Relaxed structures: Gd2Sn2O7

In Gd2Sn2O7, one O atom in 28 (next to 4 Gd) was replaced by P, Cl or Se. All runs used one cell of 44 atoms, in which the atoms and the lattice relaxed.

P substituting for O (next to 4 Gd) in Gd2Sn2O7 (Fd-3m), 1 in 28, spin-polarized, relaxed in PBEsol:
{"group": "P-4m2", "cell": {"a": 7.45, "c": 10.576}, "sites": [["Gd", "4j", 0, 0.2672, 0.6399], ["Gd", "4k", 0.2552, 0.5, 0.8787], ["O", "1b", 0.5, 0.5, 0], ["O", "2e", 0, 0, 0.2006], ["O", "2f", 0.5, 0.5, 0.2842], ["O", "2g", 0, 0.5, 0.0398], ["O", "2g", 0, 0.5, 0.4673], ["O", "2g", 0, 0.5, 0.765], ["O", "4h", 0.2158, 0.2158, 0], ["O", "4i", 0.2919, 0.2919, 0.5], ["O", "8l", 0.2133, 0.2879, 0.249], ["P", "1d", 0, 0, 0.5], ["Sn", "4j", 0, 0.251, 0.1238], ["Sn", "4k", 0.2499, 0.5, 0.3759]]}

P substituting for O (next to 4 Gd) in Gd2Sn2O7 (Fd-3m), 1 in 28, spin-polarized, relaxed in r2SCAN:
{"group": "P-4m2", "cell": {"a": 7.473, "c": 10.612}, "sites": [["Gd", "4j", 0, 0.2669, 0.6414], ["Gd", "4k", 0.2555, 0.5, 0.8788], ["O", "1b", 0.5, 0.5, 0], ["O", "2e", 0, 0, 0.1982], ["O", "2f", 0.5, 0.5, 0.2856], ["O", "2g", 0, 0.5, 0.0425], ["O", "2g", 0, 0.5, 0.4655], ["O", "2g", 0, 0.5, 0.7669], ["O", "4h", 0.2138, 0.2138, 0], ["O", "4i", 0.2949, 0.2949, 0.5], ["O", "8l", 0.2111, 0.2895, 0.2492], ["P", "1d", 0, 0, 0.5], ["Sn", "4j", 0, 0.2512, 0.1238], ["Sn", "4k", 0.25, 0.5, 0.376]]}

Cl substituting for O (next to 4 Gd) in Gd2Sn2O7 (Fd-3m), 1 in 28, spin-polarized, relaxed in PBEsol:
{"group": "P-4m2", "cell": {"a": 7.466, "c": 10.563}, "sites": [["Cl", "1d", 0, 0, 0.5], ["Gd", "4j", 0, 0.2703, 0.6419], ["Gd", "4k", 0.2549, 0.5, 0.8797], ["O", "1b", 0.5, 0.5, 0], ["O", "2e", 0, 0, 0.2094], ["O", "2f", 0.5, 0.5, 0.2856], ["O", "2g", 0, 0.5, 0.0413], ["O", "2g", 0, 0.5, 0.469], ["O", "2g", 0, 0.5, 0.7653], ["O", "4h", 0.2135, 0.2135, 0], ["O", "4i", 0.2894, 0.2894, 0.5], ["O", "8l", 0.2134, 0.2865, 0.2502], ["Sn", "4j", 0, 0.2504, 0.1251], ["Sn", "4k", 0.2507, 0.5, 0.3767]]}

Cl substituting for O (next to 4 Gd) in Gd2Sn2O7 (Fd-3m), 1 in 28, spin-polarized, relaxed in r2SCAN:
{"group": "P-4m2", "cell": {"a": 7.49, "c": 10.598}, "sites": [["Cl", "1d", 0, 0, 0.5], ["Gd", "4j", 0, 0.2704, 0.6422], ["Gd", "4k", 0.255, 0.5, 0.8799], ["O", "1b", 0.5, 0.5, 0], ["O", "2e", 0, 0, 0.2083], ["O", "2f", 0.5, 0.5, 0.2864], ["O", "2g", 0, 0.5, 0.0426], ["O", "2g", 0, 0.5, 0.4692], ["O", "2g", 0, 0.5, 0.7654], ["O", "4h", 0.2128, 0.2128, 0], ["O", "4i", 0.2909, 0.2909, 0.5], ["O", "8l", 0.2126, 0.2866, 0.2505], ["Sn", "4j", 0, 0.2505, 0.1251], ["Sn", "4k", 0.2507, 0.5, 0.3767]]}

Se substituting for O (next to 4 Gd) in Gd2Sn2O7 (Fd-3m), 1 in 28, spin-polarized, relaxed in PBEsol:
44
Lattice="5.289 -0.0759 5.298 5.2991 0.0349 -5.3081 -0.041 10.6525 -0.1108" pbc="T T T"
O 5.304 5.229 -5.252
Gd 4.012 3.96 -3.855
O 5.252 0.06 -3.266
O 7.805 0.645 -2.673
O 5.585 2.641 -2.685
O 4.858 8.093 -2.732
O 2.609 5.669 -2.605
O 7.973 4.659 -2.524
O 5.249 5.252 -2.243
Gd 6.4 9.762 -1.727
Sn 9.23 1.318 -1.374
Sn 4.007 6.67 -1.417
Gd 3.808 1.406 -1.279
Sn 6.528 3.87 -1.326
Gd 9.05 6.142 -1.136
O 2.687 8.059 -0.579
O 7.844 2.532 -0.382
O 8.251 10.53 -0.22
O 2.216 0.133 -0.097
O 5.27 0.146 -0.083
O 10.516 2.255 -0.052
O 5.345 7.482 -0.068
O 0.066 8.451 -0.133
O 5.193 3.042 -0.014
O 3.038 5.41 0.036
O 7.419 5.108 0.074
O 2.571 2.744 0.335
O 8.195 7.567 0.524
Gd 1.23 6.812 0.941
Gd 4.342 9.21 1.039
Sn 9.171 9.237 1.131
Sn 1.265 1.397 1.223
Gd 6.609 1.348 1.31
Sn 3.932 4.003 1.309
Sn 6.622 6.551 1.331
O 5.252 5.306 2.293
O 5.95 8.157 2.339
O 7.929 10.285 2.483
O 4.884 2.632 2.613
O 7.89 2.623 2.648
Se 2.798 7.983 2.719
O 5.275 -0.015 3.001
Sn 6.623 9.337 3.823
Gd 6.583 3.929 3.924

Se substituting for O (next to 4 Gd) in Gd2Sn2O7 (Fd-3m), 1 in 28, spin-polarized, relaxed in r2SCAN:
44
Lattice="5.3059 -0.0762 5.3141 5.313 0.0315 -5.3213 -0.0448 10.6788 -0.1078" pbc="T T T"
O 5.313 5.242 -5.267
Gd 4.035 3.97 -3.853
O 5.267 0.058 -3.294
O 7.831 0.664 -2.684
O 5.622 2.648 -2.69
O 4.845 8.112 -2.731
O 2.62 5.701 -2.611
O 7.992 4.649 -2.531
O 5.261 5.262 -2.22
Gd 6.413 9.796 -1.738
Sn 1.337 9.435 -1.475
Sn 9.256 1.317 -1.378
Sn 4.019 6.686 -1.416
Gd 3.808 1.407 -1.263
Sn 6.548 3.878 -1.325
Gd 9.063 6.156 -1.138
O 2.696 8.08 -0.599
O 7.862 2.533 -0.405
O 8.293 10.557 -0.213
O 2.191 0.141 -0.104
O 5.282 0.141 -0.077
O 5.36 7.472 -0.057
O 0.063 8.495 -0.129
O 10.544 2.236 -0.05
O 5.204 3.07 -0.014
O 3.065 5.423 0.038
O 7.423 5.121 0.075
O 2.574 2.751 0.36
O 8.204 7.601 0.541
Gd 1.24 6.836 0.921
Gd 4.384 9.214 1.067
Sn 9.197 9.258 1.14
Sn 1.265 1.402 1.229
Gd 6.636 1.35 1.309
Sn 3.94 4.012 1.315
Sn 6.646 6.56 1.339
O 5.269 5.312 2.28
O 5.982 8.147 2.378
O 7.947 10.286 2.493
O 4.878 2.636 2.621
O 7.915 2.627 2.66
Se 2.789 8.002 2.724
O 5.292 -0.022 3.029
Gd 6.593 3.936 3.931

Se substituting for O (next to 4 Gd) in Gd2Sn2O7 (Fd-3m), 1 in 28, spin-polarized, relaxed in HSE06:
44
Lattice="5.3038 -0.0815 5.3133 5.3092 0.0309 -5.3189 -0.0507 10.6767 -0.1124" pbc="T T T"
O 5.304 5.254 -5.267
Gd 4.044 3.985 -3.823
O 5.263 0.058 -3.308
O 7.821 0.675 -2.693
O 5.619 2.648 -2.689
O 2.605 2.704 -2.651
O 4.83 8.115 -2.728
O 2.62 5.705 -2.605
O 7.989 4.626 -2.517
O 5.245 5.241 -2.189
Gd 6.404 9.814 -1.763
Sn 4.022 6.687 -1.415
Sn 6.541 3.864 -1.316
Gd 3.793 1.411 -1.246
Gd 9.037 6.139 -1.135
O 2.697 8.085 -0.611
O 7.839 2.509 -0.415
O 8.293 10.547 -0.225
O 5.278 0.126 -0.079
O 2.164 0.165 -0.125
O 10.529 2.233 -0.053
O 0.067 8.513 -0.135
O 5.191 3.066 -0.01
O 3.068 5.43 0.046
O 5.354 7.444 -0.044
O 7.415 5.106 0.082
O 2.564 2.757 0.364
O 8.196 7.592 0.542
Gd 1.264 6.855 0.87
Gd 4.414 9.188 1.08
Sn 9.188 9.248 1.133
Sn 1.254 1.409 1.223
Gd 6.638 1.347 1.301
Sn 3.931 4.011 1.316
Sn 6.647 6.546 1.344
O 5.267 5.298 2.276
O 5.99 8.128 2.385
O 7.936 10.272 2.479
O 4.869 2.63 2.62
Se 2.777 7.996 2.721
O 5.287 -0.031 3.024
Sn 6.638 9.361 3.83
Sn 3.938 1.279 3.937
Gd 6.566 3.918 3.924
